Ti3NbPd2 (P4/mmm)

The starting structure is a calculated one from the Alexandria database (agm003435898).

The DFT code relaxed the cell in PBEsol, with the DFT code's soft PAW datasets, plane waves to 420 eV, Gaussian smearing of 0.1 eV. A copy was also relaxed with the hybrid HSE06.

Computing times, on virtual CPUs of a shared AMD EPYC server
Method | k-points | One run
PBEsol | 13×13×5 | 25 s on 1 CPU
r2SCAN | 13×13×5 | 28 s on 1 CPU
HSEsol | 11×11×4 | 40 s on 6 CPUs
HSE06 | 11×11×4 | 41 s on 6 CPUs
One run is the wall time to compute the 6-atom cell from scratch, at fixed geometry with those k-points, plus any analysis of its bands, orbitals and charges, which differs between methods.

The plasma energy is the unscreened one, from the bands' slopes on the Fermi surface, which was sampled on a fine grid of its own, and not on the k-mesh. It is not the plasmon's energy, which is shifted by transitions between bands. Among metals that have been measured, Drude fits to optical data mostly come within 10% of such values for simple and noble metals. They are up to about 40% lower for transition metals and their compounds, and lower still for strongly correlated ones. The mean over directions is a root mean square. The product ρλ of resistivity and mean free path follows from the Fermi surface alone, which was sampled on a fine grid of its own, and not on the k-mesh. It assumes one mean free path λ for all electrons, and gives neither ρ nor λ by itself. The smaller it is, the less resistivity a thin film's or wire's surfaces add. As a guide to real films it is rough: among metals that have been measured, fits to resistivity against thickness match it for some, and are larger for most, at times tenfold. The mean over directions is a harmonic one, and can be far from the value in any one direction: here the values in the basal plane and along c differ by a factor of up to 2.0. HSE06 tends to make a metal's bands too wide and its moments too large, so a GGA is often nearer to measurement.

The crystal is tetragonal, P4/mmm (No. 123), with a = 3.204 Å, c = 9.194 Å. Its sites are Ti 1a (0, 0, 0), 2g (0, 0, 0.333); Nb 1d (1/2, 1/2, 1/2); Pd 2h (1/2, 1/2, 0.158).

At 0 K, PBEsol finds an imaginary vibration in a supercell of 192 atoms, which may only come from too few k-points, though r2SCAN in a DFT program finds no imaginary vibration at the zone centre.

Method | Formation energy (eV/atom) | Volume per atom (Å³) | Drude plasma energy (mean over directions), in eV | Resistivity times mean free path, ρλ (mean over directions), in 10⁻¹⁶ Ω m²
PBEsol | −0.382 | 15.73 | 4.38 | 8.34
HSE06 | −0.397 | 16.11 | n/a | n/a

It has no band gap in PBEsol, and the states at the Fermi level are mainly Ti d. It has none in HSEsol or HSE06 either.